Relaxed structures: EuIrSn2

Films of EuIrSn2 with (001) faces were cut to different thicknesses. Each has the bulk's composition, and bare surfaces. The in-plane lattice was held at the bulk's, and all atoms relaxed.

EuIrSn2 (Cmcm), spin-polarized, relaxed in PBEsol:
{"group": "Cmcm", "cell": {"a": 4.351, "b": 10.968, "c": 7.476}, "sites": [["Eu", "4c", 0, 0.0679, 0.75], ["Ir", "4c", 0, 0.211, 0.25], ["Sn", "8f", 0, 0.3552, 0.5471]]}

EuIrSn2 (Cmcm), spin-polarized, relaxed in r2SCAN:
{"group": "Cmcm", "cell": {"a": 4.372, "b": 11.25, "c": 7.538}, "sites": [["Eu", "4c", 0, 0.0646, 0.75], ["Ir", "4c", 0, 0.212, 0.25], ["Sn", "8f", 0, 0.3513, 0.5479]]}

The (001) surface of EuIrSn2 (Cmcm), 3.7 Å film, spin-polarized, relaxed in PBEsol:
4
Lattice="5.8997 0.0012 0 -1.6056 4.0444 0 0 0 16.0356" pbc="T T F"
Sn 3.525 1.399 6.498
Eu 0.708 0.281 8.018
Ir 2.319 3.262 8.018
Sn 3.525 1.399 9.537

The (001) surface of EuIrSn2 (Cmcm), 3.7 Å film, spin-polarized, relaxed in r2SCAN:
4
Lattice="6.0348 0.0436 0 -1.6133 4.0639 0 0 0 16.0356" pbc="T T F"
Sn 3.605 1.431 6.502
Eu 0.734 0.291 8.018
Ir 2.408 3.308 8.018
Sn 3.605 1.431 9.533

The (001) surface of EuIrSn2 (Cmcm), 7.5 Å film, spin-polarized, relaxed in PBEsol:
8
Lattice="5.8997 0.0012 0 -1.6056 4.0444 0 0 0 19.7759" pbc="T T F"
Sn 3.428 1.361 6.595
Eu 0.634 0.252 7.897
Ir 2.146 3.193 8.04
Sn 3.651 1.449 9.585
Sn 0.643 2.596 10.191
Ir 2.148 0.853 11.736
Eu 3.66 3.794 11.879
Sn 0.866 2.685 13.18

The (001) surface of EuIrSn2 (Cmcm), 7.5 Å film, spin-polarized, relaxed in r2SCAN:
8
Lattice="6.0348 0.0436 0 -1.6133 4.0639 0 0 0 19.7759" pbc="T T F"
Sn 3.452 1.37 6.602
Eu 0.608 0.241 7.847
Ir 2.2 3.225 8.04
Sn 3.723 1.478 9.592
Sn 0.699 2.63 10.184
Ir 2.222 0.882 11.736
Eu 3.813 3.866 11.929
Sn 0.97 2.737 13.174

The (001) surface of EuIrSn2 (Cmcm), 11.2 Å film, spin-polarized, relaxed in PBEsol:
12
Lattice="5.8997 0.0012 0 -1.6056 4.0444 0 0 0 23.5162" pbc="T T F"
Sn 3.48 1.382 6.597
Eu 0.687 0.273 7.91
Ir 2.182 3.207 8.054
Sn 3.666 1.455 9.567
Sn 0.697 2.617 10.229
Ir 2.177 0.864 11.758
Eu 3.652 3.791 11.758
Sn 0.697 2.617 13.287
Sn 3.666 1.455 13.949
Ir 2.182 3.207 15.462
Eu 0.687 0.273 15.607
Sn 3.48 1.382 16.92

The (001) surface of EuIrSn2 (Cmcm), 11.2 Å film, spin-polarized, relaxed in r2SCAN:
12
Lattice="6.0348 0.0436 0 -1.6133 4.0639 0 0 0 23.5162" pbc="T T F"
Sn 3.531 1.402 6.58
Eu 0.684 0.272 7.846
Ir 2.252 3.246 8.035
Sn 3.74 1.485 9.552
Sn 0.78 2.662 10.219
Ir 2.255 0.895 11.758
Eu 3.81 3.865 11.758
Sn 0.78 2.662 13.297
Sn 3.74 1.485 13.964
Ir 2.252 3.246 15.482
Eu 0.684 0.272 15.67
Sn 3.531 1.402 16.936

The (001) surface of EuIrSn2 (Cmcm), 15.0 Å film, spin-polarized, relaxed in PBEsol:
16
Lattice="5.8997 0.0012 0 -1.6056 4.0444 0 0 0 27.2565" pbc="T T F"
Sn 3.483 1.383 6.613
Eu 0.674 0.268 7.892
Ir 2.172 3.203 8.063
Sn 3.643 1.446 9.583
Sn 0.673 2.608 10.227
Ir 2.15 0.854 11.767
Eu 3.616 3.776 11.774
Sn 0.675 2.609 13.266
Sn 3.619 1.437 13.99
Eu 0.678 0.269 15.482
Ir 2.144 3.192 15.49
Sn 3.621 1.438 17.03
Sn 0.651 2.599 17.674
Ir 2.122 0.843 19.193
Eu 3.62 3.778 19.365
Sn 0.811 2.663 20.644

The (001) surface of EuIrSn2 (Cmcm), 15.0 Å film, spin-polarized, relaxed in r2SCAN:
16
Lattice="6.0348 0.0436 0 -1.6133 4.0639 0 0 0 27.2565" pbc="T T F"
Sn 3.522 1.398 6.582
Eu 0.662 0.263 7.814
Ir 2.234 3.239 8.031
Sn 3.707 1.472 9.554
Sn 0.744 2.647 10.199
Ir 2.216 0.88 11.752
Eu 3.758 3.844 11.763
Sn 0.751 2.65 13.254
Sn 3.67 1.457 14.002
Eu 0.663 0.263 15.493
Ir 2.205 3.228 15.504
Sn 3.678 1.46 17.057
Sn 0.714 2.636 17.703
Ir 2.187 0.868 19.225
Eu 3.76 3.845 19.443
Sn 0.899 2.709 20.674
